Mg3In2O5F2 (I4/mmm)

Mg3In2O5F2 was modelled from Ba3In2O5Cl2 (I4/mmm) by replacing Cl by F, then replacing Ba by Mg.

How was it computed?
We optimised the atoms and lattice with plane-wave PBEsol, keeping the symmetry. We then ran the hybrid HSE03 on the result. For comparison we relaxed it with the machine-learned potential SevenNet-l3i5.

Computing times, on virtual CPUs of a shared Intel Xeon (Granite Rapids) server
Method | k-points | One run
PBEsol | 7×7×7 | 23 s on 1 CPU
r2SCAN | 7×7×7 | 50 s on 1 CPU
HSE03 | 4×4×4 | 4.7 min on 1 CPU
SevenNet-l3i5 | n/a | under 1 s on 1 CPU
One run is the wall time to compute the 12-atom cell from scratch, at fixed geometry with those k-points, plus any analysis of its bands, orbitals and charges, which differs between methods.

A machine-learned potential finds that this structure, once disturbed, distorts and gains at least 318 meV per atom.

Where are the atoms?
The crystal is tetragonal (I4/mmm). Its primitive cell in fractional coordinates:
a, b, c = 4.065, 4.065, 9.952 Å; α, β, γ = 101.78°, 78.22°, 90°
O 0.6251 0.8749 0.7498
O 0.8749 0.6251 0.2502
O 0.3749 0.1251 0.2502
O 0 0 0
O 0.1251 0.3749 0.7498
F 0.2295 0.7705 0.5409
F 0.7705 0.2295 0.4591
In 0.8892 0.1108 0.2215
In 0.1108 0.8892 0.7785
Mg 0.6729 0.3271 0.6541
Mg 0.5 0.5 0
Mg 0.3271 0.6729 0.3459

What does the calculation predict?
Property | PBEsol | HSE03 | SevenNet-l3i5
Band gap (eV) | 0.18 | 1.04 | n/a
Formation energy (eV/atom) | −1.957 | n/a | −1.933
Volume per atom (Å³) | 13.12 | n/a | 13.52
Bulk modulus (GPa) | n/a | n/a | 122

What is known of its stability?
At 0 K, SevenNet-l3i5 finds it unstable, with imaginary vibration at the zone centre (down to 247i cm⁻¹).